Relaxed structures: AlBN2

Shear strain was applied to AlBN2 between [001] and [100]. The strain is the decrease of the right angle between them, in hundredths of a radian. Indices refer to the conventional cell of the ordered crystal (P-4m2). On the cubic axes of the simpler crystal in which B and Al aren't told apart, [001] is of the type <100> and [100] is of the type <110>. Only the atoms relaxed in the strained cells.

AlBN2 (P-4m2), +1.5% shear strain between [001] and [100], relaxed in r2SCAN (VASP):
{"group": "Pm", "cell": {"a": 2.797, "b": 2.797, "c": 8.2, "beta": 90.86}, "sites": [["Al", "1a", 0.4947, 0, 0.1436], ["Al", "1b", 0.9978, 0.5, 0.8563], ["B", "1a", 0.5033, 0, 0.6063], ["B", "1b", 0.0007, 0.5, 0.3937], ["N", "1a", 0.0027, 0, 0.7114], ["N", "1a", 0.9987, 0, 0.2887], ["N", "1b", 0.5, 0.5, 0.5], ["N", "1b", 0.5022, 0.5, 0]]}

AlBN2 (P-4m2), +1.5% shear strain between [001] and [100], relaxed in PBEsol (Quantum ESPRESSO):
{"group": "Pm", "cell": {"a": 2.794, "b": 2.794, "c": 8.228, "beta": 90.86}, "sites": [["Al", "1a", 0.4939, 0, 0.1445], ["Al", "1b", 0.9983, 0.5, 0.8555], ["B", "1a", 0.5031, 0, 0.6055], ["B", "1b", 0, 0.5, 0.3944], ["N", "1a", 0.0037, 0, 0.7093], ["N", "1a", 0.998, 0, 0.2908], ["N", "1b", 0.5001, 0.5, 0.5], ["N", "1b", 0.5029, 0.5, 0]]}

AlBN2 (P-4m2), +3% shear strain between [001] and [100], relaxed in r2SCAN (VASP):
{"group": "Pm", "cell": {"a": 2.798, "b": 2.797, "c": 8.201, "beta": 91.72}, "sites": [["Al", "1a", 0.4894, 0, 0.1436], ["Al", "1b", 0.9957, 0.5, 0.8563], ["B", "1a", 0.5065, 0, 0.6062], ["B", "1b", 0.0014, 0.5, 0.3936], ["N", "1a", 0.0053, 0, 0.7115], ["N", "1a", 0.9973, 0, 0.2887], ["N", "1b", 0.4999, 0.5, 0.5001], ["N", "1b", 0.5045, 0.5, 0.0001]]}

AlBN2 (P-4m2), +3% shear strain between [001] and [100], relaxed in PBEsol (Quantum ESPRESSO):
{"group": "Pm", "cell": {"a": 2.794, "b": 2.794, "c": 8.228, "beta": 91.72}, "sites": [["Al", "1a", 0.4877, 0, 0.1444], ["Al", "1b", 0.9967, 0.5, 0.8554], ["B", "1a", 0.5062, 0, 0.6055], ["B", "1b", 0.9998, 0.5, 0.3944], ["N", "1a", 0.0074, 0, 0.7093], ["N", "1a", 0.9959, 0, 0.2908], ["N", "1b", 0.5002, 0.5, 0.5001], ["N", "1b", 0.5061, 0.5, 0.0001]]}

AlBN2 (P-4m2), +4.5% shear strain between [001] and [100], relaxed in r2SCAN (VASP):
{"group": "Pm", "cell": {"a": 2.798, "b": 2.797, "c": 8.202, "beta": 92.58}, "sites": [["Al", "1a", 0.4841, 0, 0.1435], ["Al", "1b", 0.9934, 0.5, 0.8562], ["B", "1a", 0.5099, 0, 0.6061], ["B", "1b", 0.0022, 0.5, 0.3935], ["N", "1a", 0.0079, 0, 0.7116], ["N", "1a", 0.996, 0, 0.2887], ["N", "1b", 0.4998, 0.5, 0.5001], ["N", "1b", 0.5067, 0.5, 0.0002]]}

AlBN2 (P-4m2), +4.5% shear strain between [001] and [100], relaxed in PBEsol (Quantum ESPRESSO):
{"group": "Pm", "cell": {"a": 2.794, "b": 2.794, "c": 8.23, "beta": 92.58}, "sites": [["Al", "1a", 0.4814, 0, 0.1443], ["Al", "1b", 0.9951, 0.5, 0.8554], ["B", "1a", 0.5094, 0, 0.6054], ["B", "1b", 0.9998, 0.5, 0.3943], ["N", "1a", 0.0111, 0, 0.7095], ["N", "1a", 0.9938, 0, 0.2908], ["N", "1b", 0.5003, 0.5, 0.5001], ["N", "1b", 0.5091, 0.5, 0.0003]]}
